Relaxed structures: Sr2CaTa3O9

In Sr2CaTa3O9, every Sr atom was replaced by Ba or Pb. Each began in the structure of Sr2CaTa3O9, and the atoms and the lattice relaxed within its symmetry.

Ba2CaTa3O9 (P4/mmm), held on the lattice of Sr2CaTa3O9, relaxed in PBEsol (Quantum ESPRESSO):
{"group": "P4/mmm", "cell": {"a": 4.002, "c": 12.055}, "sites": [["Ba", "2h", 0.5, 0.5, 0.169], ["Ca", "1d", 0.5, 0.5, 0.5], ["O", "1b", 0, 0, 0.5], ["O", "2f", 0, 0.5, 0], ["O", "2g", 0, 0, 0.1691], ["O", "4i", 0, 0.5, 0.3418], ["Ta", "1a", 0, 0, 0], ["Ta", "2g", 0, 0, 0.3375]]}
